Trigonal MnCrF6 from first principles

This crystal was built from CdCrF6 (R-3) by replacing Cd by Mn.

Structure relaxed by r2SCAN in our DFT code. Relaxed separately: PBEsol (VASP) and the machine-learned potential PET-OMat-S.

Computing times, on virtual CPUs of a shared AMD EPYC server
Method | k-points | One run
r2SCAN (our DFT code) | 9×9×9 | 2 min on 1 CPU
r2SCAN (VASP) | 9×9×9 | not given
PBEsol (VASP) | 9×9×9 | not given
r2SCAN-L (VASP) | 9×9×9 | not given
r2SCAN+rVV10 (our DFT code) | 9×9×9 | 68 s on 1 CPU
HSE06 (VASP) | 5×5×5 | not given
PET-OMat-S | n/a | under 1 s on 1 CPU
PBEsol+DMFT (w2dynamics) | 8×8×8 | not given
One run is the wall time to compute the 8-atom cell from scratch, at fixed geometry with those k-points, plus any analysis of its bands, orbitals and charges, which differs between methods. DMFT's k-points and times are for primitive cells, which can have fewer atoms, and one run covers its bands and all the iterations of its loop.

A machine-learned potential finds that this structure, once disturbed, distorts and gains at least 13 meV per atom. r2SCAN often misses the gap of magnetic compounds like this one. The formation energy's elemental references include antiferromagnetic fcc Mn. The density of states is a broadened average over interpolated bands, and can be 20% or more from the value at the Fermi level itself. Bulk MnCrF6 was computed with parallel spins. At its relaxed geometry under PBEsol, one antiparallel start ends about 50 meV per magnetic atom higher, and no other order was tried.

data_MnCrF6
_symmetry_space_group_name_H-M 'R-3'
_symmetry_Int_Tables_number 148
_cell_length_a 4.968
_cell_length_b 4.968
_cell_length_c 13.366
_cell_angle_alpha 90
_cell_angle_beta 90
_cell_angle_gamma 120
loop_
_atom_site_label
_atom_site_fract_x
_atom_site_fract_y
_atom_site_fract_z
F1 0.0428 0.3372 0.0843
Cr1 0 0 0.5
Mn1 0 0 0

Method | Formation energy (eV/atom) | Spin moment per atom (μB) | Volume per atom (Å³) | Density of states at E_F (states/eV per atom)
r2SCAN | −2.924 | 0.88 | 11.90 | 0.68
PBEsol | −2.481 | 0.88 | 12.03 | 0.69
PET-OMat-S | n/a | n/a | 13.01 | n/a

It has no band gap in r2SCAN, and the states at the Fermi level are mainly Mn d and F p. LDA+U in our DFT code has no result, as its electronic state failed the program's own checks. The hybrid HSE06 in our DFT code has no result, as its electronic state failed the program's own checks. Dynamical mean-field theory (PBEsol+DMFT in w2dynamics; U = 5.7 eV and J = 0.7 eV on Cr d; U = 6.8 eV and J = 0.76 eV on Mn d; a static U of 12 eV on F p) describes the paramagnet at 600 K. Such results depend on U and J, and a gap is typically 0.6 eV off. The paramagnet is an insulator, whose states are 78% Cr and Mn d just below the gap and 90% just above. It has a gap of about 2.4 eV and unscreened d moments of up to 3.9 μB.

At 0 K, PET-OMat-S finds it unstable, with imaginary vibration at the zone centre (down to 456i cm⁻¹).